Relaxed structures: Sr3SnO

In Sr3SnO, one Sn atom in 7 was replaced by P, Sb or Bi. All runs used one cell of 35 atoms, in which the atoms and the lattice relaxed.

P substituting for Sn in Sr3SnO (Pm-3m), 1 in 7, relaxed in PBEsol:
{"group": "R-3", "cell": {"a": 18.962, "c": 8.778}, "sites": [["O", "3b", 0, 0, 0.5], ["O", "18f", 0.0473, 0.2365, 0.1657], ["P", "3a", 0, 0, 0], ["Sn", "18f", 0.0475, 0.2372, 0.6675], ["Sr", "9e", 0, 0.5, 0], ["Sr", "18f", 0.0237, 0.6187, 0.3338], ["Sr", "18f", 0.0238, 0.1186, 0.3321], ["Sr", "18f", 0.071, 0.858, 0.9999]]}

Sb substituting for Sn in Sr3SnO (Pm-3m), 1 in 7, relaxed in PBEsol:
{"group": "R-3", "cell": {"a": 19.034, "c": 8.809}, "sites": [["O", "3b", 0, 0, 0.5], ["O", "18f", 0.0475, 0.2374, 0.1664], ["Sb", "3a", 0, 0, 0], ["Sn", "18f", 0.0475, 0.2374, 0.6678], ["Sr", "9e", 0, 0.5, 0], ["Sr", "18f", 0.024, 0.6194, 0.3323], ["Sr", "18f", 0.0242, 0.1199, 0.335], ["Sr", "18f", 0.0722, 0.8562, 0.9994]]}

Bi substituting for Sn in Sr3SnO (Pm-3m), 1 in 7, relaxed in PBEsol:
{"group": "R-3", "cell": {"a": 19.057, "c": 8.82}, "sites": [["Bi", "3a", 0, 0, 0], ["O", "3b", 0, 0, 0.5], ["O", "18f", 0.0475, 0.2376, 0.1666], ["Sn", "18f", 0.0474, 0.2374, 0.668], ["Sr", "9e", 0, 0.5, 0], ["Sr", "18f", 0.024, 0.6196, 0.3319], ["Sr", "18f", 0.0243, 0.1203, 0.3361], ["Sr", "18f", 0.0725, 0.8556, 0.9993]]}
